Relaxed structures: YAlO3

In YAlO3, one Al atom in 8 was replaced by Mo, Pd or W. All runs used one cell of 40 atoms, in which the atoms and the lattice relaxed.

Mo substituting for Al in YAlO3 (Pnma), 1 in 8, spin-polarized, relaxed in HSE06:
{"group": "P-1", "cell": {"a": 7.496, "b": 7.499, "c": 9.059, "alpha": 113.3, "beta": 113.53, "gamma": 92.22}, "sites": [["Al", "1c", 0, 0.5, 0], ["Al", "1d", 0.5, 0, 0], ["Al", "1e", 0.5, 0.5, 0], ["Al", "2i", 0.2497, 0.7521, 0.4994], ["Al", "2i", 0.2499, 0.2516, 0.5033], ["Mo", "1a", 0, 0, 0], ["O", "2i", 0.0241, 0.321, 0.5517], ["O", "2i", 0.0642, 0.0994, 0.2663], ["O", "2i", 0.0802, 0.2949, 0.0575], ["O", "2i", 0.1565, 0.6893, 0.2511], ["O", "2i", 0.2292, 0.5278, 0.955], ["O", "2i", 0.231, 0.0251, 0.551], ["O", "2i", 0.2742, 0.4785, 0.4562], ["O", "2i", 0.2895, 0.9749, 0.0523], ["O", "2i", 0.3401, 0.817, 0.748], ["O", "2i", 0.4275, 0.2294, 0.9568], ["O", "2i", 0.4288, 0.4058, 0.7501], ["O", "2i", 0.4762, 0.1819, 0.4543], ["Y", "2i", 0.0898, 0.6434, 0.747], ["Y", "2i", 0.1065, 0.165, 0.7502], ["Y", "2i", 0.405, 0.3427, 0.255], ["Y", "2i", 0.4145, 0.8517, 0.252]]}

Mo substituting for Al in YAlO3 (Pnma), 1 in 8, spin-polarized, relaxed in PBEsol:
{"group": "P-1", "cell": {"a": 7.489, "b": 7.494, "c": 9.052, "alpha": 113.3, "beta": 113.47, "gamma": 92.3}, "sites": [["Al", "1c", 0, 0.5, 0], ["Al", "1d", 0.5, 0, 0], ["Al", "1e", 0.5, 0.5, 0], ["Al", "2i", 0.2495, 0.7521, 0.4994], ["Al", "2i", 0.2504, 0.2523, 0.5039], ["Mo", "1a", 0, 0, 0], ["O", "2i", 0.0246, 0.3215, 0.5521], ["O", "2i", 0.0639, 0.099, 0.2658], ["O", "2i", 0.0806, 0.2945, 0.0578], ["O", "2i", 0.1567, 0.6896, 0.2509], ["O", "2i", 0.229, 0.5282, 0.9547], ["O", "2i", 0.2306, 0.0254, 0.5514], ["O", "2i", 0.2744, 0.4785, 0.4556], ["O", "2i", 0.2889, 0.9749, 0.0528], ["O", "2i", 0.3395, 0.8171, 0.7483], ["O", "2i", 0.427, 0.2285, 0.9562], ["O", "2i", 0.4301, 0.4068, 0.7504], ["O", "2i", 0.4756, 0.1809, 0.4535], ["Y", "2i", 0.089, 0.6439, 0.7474], ["Y", "2i", 0.1062, 0.1647, 0.7505], ["Y", "2i", 0.4042, 0.3407, 0.2546], ["Y", "2i", 0.4145, 0.8514, 0.2518]]}

Mo substituting for Al in YAlO3 (Pnma), 1 in 8, spin-polarized, relaxed in r2SCAN:
{"group": "P-1", "cell": {"a": 7.508, "b": 7.511, "c": 9.081, "alpha": 113.35, "beta": 113.54, "gamma": 92.09}, "sites": [["Al", "1c", 0, 0.5, 0], ["Al", "1d", 0.5, 0, 0], ["Al", "1e", 0.5, 0.5, 0], ["Al", "2i", 0.2495, 0.7521, 0.4994], ["Al", "2i", 0.25, 0.2519, 0.5037], ["Mo", "1a", 0, 0, 0], ["O", "2i", 0.0239, 0.32, 0.5512], ["O", "2i", 0.0657, 0.0999, 0.2669], ["O", "2i", 0.0798, 0.2951, 0.057], ["O", "2i", 0.1561, 0.6882, 0.2511], ["O", "2i", 0.2296, 0.528, 0.9559], ["O", "2i", 0.2314, 0.0248, 0.5504], ["O", "2i", 0.2737, 0.479, 0.4569], ["O", "2i", 0.2898, 0.9753, 0.052], ["O", "2i", 0.34, 0.8186, 0.748], ["O", "2i", 0.4276, 0.4058, 0.7503], ["O", "2i", 0.4285, 0.2297, 0.9576], ["O", "2i", 0.4766, 0.1831, 0.4552], ["Y", "2i", 0.0909, 0.6431, 0.7472], ["Y", "2i", 0.107, 0.1638, 0.7504], ["Y", "2i", 0.4045, 0.3433, 0.2551], ["Y", "2i", 0.4135, 0.852, 0.2521]]}

Pd substituting for Al in YAlO3 (Pnma), 1 in 8, spin-polarized, relaxed in HSE06:
{"group": "P-1", "cell": {"a": 7.463, "b": 7.561, "c": 9.015, "alpha": 113.5, "beta": 113.4, "gamma": 92.53}, "sites": [["Al", "1c", 0, 0.5, 0], ["Al", "1d", 0.5, 0, 0], ["Al", "1e", 0.5, 0.5, 0], ["Al", "2i", 0.25, 0.7517, 0.5011], ["Al", "2i", 0.2526, 0.2511, 0.5025], ["O", "2i", 0.0243, 0.229, 0.548], ["O", "2i", 0.0283, 0.7018, 0.9446], ["O", "2i", 0.0948, 0.0617, 0.2601], ["O", "2i", 0.1819, 0.4772, 0.455], ["O", "2i", 0.1849, 0.6623, 0.2537], ["O", "2i", 0.2309, 0.4252, 0.9568], ["O", "2i", 0.2877, 0.0804, 0.0552], ["O", "2i", 0.3151, 0.8459, 0.7504], ["O", "2i", 0.3214, 0.025, 0.5499], ["O", "2i", 0.4068, 0.4287, 0.7501], ["O", "2i", 0.472, 0.7719, 0.0437], ["O", "2i", 0.4763, 0.2737, 0.4535], ["Pd", "1a", 0, 0, 0], ["Y", "2i", 0.1505, 0.5855, 0.7472], ["Y", "2i", 0.1668, 0.1071, 0.7501], ["Y", "2i", 0.3368, 0.4044, 0.2524], ["Y", "2i", 0.3519, 0.91, 0.2496]]}

Pd substituting for Al in YAlO3 (Pnma), 1 in 8, spin-polarized, relaxed in PBEsol:
{"group": "P-1", "cell": {"a": 7.462, "b": 7.558, "c": 9.015, "alpha": 113.41, "beta": 113.41, "gamma": 92.64}, "sites": [["Al", "1c", 0, 0.5, 0], ["Al", "1d", 0.5, 0, 0], ["Al", "1e", 0.5, 0.5, 0], ["Al", "2i", 0.25, 0.7518, 0.5009], ["Al", "2i", 0.2531, 0.2516, 0.5029], ["O", "2i", 0.0245, 0.229, 0.5487], ["O", "2i", 0.0287, 0.7016, 0.9432], ["O", "2i", 0.0941, 0.0604, 0.2608], ["O", "2i", 0.1811, 0.4768, 0.4543], ["O", "2i", 0.1854, 0.6629, 0.2534], ["O", "2i", 0.2299, 0.4246, 0.9561], ["O", "2i", 0.2895, 0.0821, 0.0567], ["O", "2i", 0.3144, 0.8456, 0.7504], ["O", "2i", 0.3221, 0.0256, 0.5504], ["O", "2i", 0.4078, 0.4297, 0.7503], ["O", "2i", 0.4719, 0.7718, 0.0442], ["O", "2i", 0.4763, 0.274, 0.4528], ["Pd", "1a", 0, 0, 0], ["Y", "2i", 0.1509, 0.585, 0.747], ["Y", "2i", 0.1675, 0.1073, 0.7504], ["Y", "2i", 0.3353, 0.404, 0.2522], ["Y", "2i", 0.3513, 0.9111, 0.2491]]}

Pd substituting for Al in YAlO3 (Pnma), 1 in 8, spin-polarized, relaxed in r2SCAN:
{"group": "P-1", "cell": {"a": 7.476, "b": 7.573, "c": 9.04, "alpha": 113.5, "beta": 113.45, "gamma": 92.41}, "sites": [["Al", "1c", 0, 0.5, 0], ["Al", "1d", 0.5, 0, 0], ["Al", "1e", 0.5, 0.5, 0], ["Al", "2i", 0.2499, 0.752, 0.5011], ["Al", "2i", 0.2531, 0.2515, 0.5032], ["O", "2i", 0.024, 0.2297, 0.5476], ["O", "2i", 0.0279, 0.7013, 0.9446], ["O", "2i", 0.0953, 0.063, 0.2615], ["O", "2i", 0.1832, 0.4776, 0.4558], ["O", "2i", 0.1835, 0.6625, 0.2537], ["O", "2i", 0.2311, 0.4263, 0.9576], ["O", "2i", 0.2892, 0.0806, 0.0553], ["O", "2i", 0.316, 0.8463, 0.7504], ["O", "2i", 0.3204, 0.025, 0.5495], ["O", "2i", 0.4068, 0.4277, 0.7503], ["O", "2i", 0.472, 0.7714, 0.0429], ["O", "2i", 0.4769, 0.2733, 0.4543], ["Pd", "1a", 0, 0, 0], ["Y", "2i", 0.1502, 0.5866, 0.7471], ["Y", "2i", 0.1658, 0.1079, 0.7504], ["Y", "2i", 0.3374, 0.4041, 0.2526], ["Y", "2i", 0.3521, 0.9093, 0.2494]]}

W substituting for Al in YAlO3 (Pnma), 1 in 8, spin-polarized, relaxed in HSE06:
{"group": "P-1", "cell": {"a": 7.499, "b": 7.503, "c": 9.06, "alpha": 113.25, "beta": 113.55, "gamma": 92.27}, "sites": [["Al", "1c", 0, 0.5, 0], ["Al", "1d", 0.5, 0, 0], ["Al", "1e", 0.5, 0.5, 0], ["Al", "2i", 0.2497, 0.7523, 0.4994], ["Al", "2i", 0.2499, 0.252, 0.5037], ["O", "2i", 0.024, 0.321, 0.5519], ["O", "2i", 0.0636, 0.1006, 0.267], ["O", "2i", 0.0803, 0.2961, 0.0588], ["O", "2i", 0.1563, 0.69, 0.2511], ["O", "2i", 0.2295, 0.5279, 0.9552], ["O", "2i", 0.2309, 0.0253, 0.5511], ["O", "2i", 0.2746, 0.4789, 0.4566], ["O", "2i", 0.2896, 0.9736, 0.0516], ["O", "2i", 0.3404, 0.8175, 0.748], ["O", "2i", 0.4273, 0.2293, 0.957], ["O", "2i", 0.4288, 0.4059, 0.7502], ["O", "2i", 0.4758, 0.1816, 0.4541], ["W", "1a", 0, 0, 0], ["Y", "2i", 0.0903, 0.6432, 0.7469], ["Y", "2i", 0.1064, 0.1646, 0.7502], ["Y", "2i", 0.4051, 0.3423, 0.2553], ["Y", "2i", 0.4148, 0.8514, 0.252]]}

W substituting for Al in YAlO3 (Pnma), 1 in 8, spin-polarized, relaxed in PBEsol:
{"group": "P-1", "cell": {"a": 7.492, "b": 7.498, "c": 9.051, "alpha": 113.24, "beta": 113.49, "gamma": 92.35}, "sites": [["Al", "1c", 0, 0.5, 0], ["Al", "1d", 0.5, 0, 0], ["Al", "1e", 0.5, 0.5, 0], ["Al", "2i", 0.2495, 0.7524, 0.4993], ["Al", "2i", 0.2503, 0.2528, 0.5043], ["O", "2i", 0.0245, 0.3213, 0.5521], ["O", "2i", 0.0634, 0.1007, 0.2662], ["O", "2i", 0.0802, 0.2955, 0.0592], ["O", "2i", 0.1564, 0.6903, 0.2507], ["O", "2i", 0.2293, 0.5281, 0.955], ["O", "2i", 0.2304, 0.0256, 0.5512], ["O", "2i", 0.2748, 0.4791, 0.4562], ["O", "2i", 0.2886, 0.9735, 0.0519], ["O", "2i", 0.34, 0.8178, 0.7484], ["O", "2i", 0.4269, 0.2285, 0.9565], ["O", "2i", 0.43, 0.407, 0.7505], ["O", "2i", 0.4752, 0.1806, 0.4533], ["W", "1a", 0, 0, 0], ["Y", "2i", 0.0898, 0.6434, 0.747], ["Y", "2i", 0.1061, 0.1639, 0.7505], ["Y", "2i", 0.4043, 0.3404, 0.2549], ["Y", "2i", 0.4148, 0.851, 0.2517]]}

W substituting for Al in YAlO3 (Pnma), 1 in 8, spin-polarized, relaxed in r2SCAN:
{"group": "P-1", "cell": {"a": 7.51, "b": 7.513, "c": 9.08, "alpha": 113.3, "beta": 113.57, "gamma": 92.13}, "sites": [["Al", "1c", 0, 0.5, 0], ["Al", "1d", 0.5, 0, 0], ["Al", "1e", 0.5, 0.5, 0], ["Al", "2i", 0.2494, 0.7524, 0.4993], ["Al", "2i", 0.25, 0.2524, 0.5041], ["O", "2i", 0.0238, 0.3198, 0.5513], ["O", "2i", 0.0653, 0.1012, 0.2673], ["O", "2i", 0.0797, 0.2959, 0.058], ["O", "2i", 0.1559, 0.6888, 0.251], ["O", "2i", 0.2299, 0.5279, 0.9562], ["O", "2i", 0.2312, 0.025, 0.5503], ["O", "2i", 0.274, 0.4795, 0.4573], ["O", "2i", 0.2897, 0.9742, 0.0512], ["O", "2i", 0.3404, 0.8192, 0.748], ["O", "2i", 0.4276, 0.4059, 0.7503], ["O", "2i", 0.4284, 0.2297, 0.9578], ["O", "2i", 0.4762, 0.1829, 0.455], ["W", "1a", 0, 0, 0], ["Y", "2i", 0.0915, 0.6428, 0.747], ["Y", "2i", 0.1069, 0.1632, 0.7504], ["Y", "2i", 0.4045, 0.3429, 0.2553], ["Y", "2i", 0.4136, 0.8517, 0.252]]}
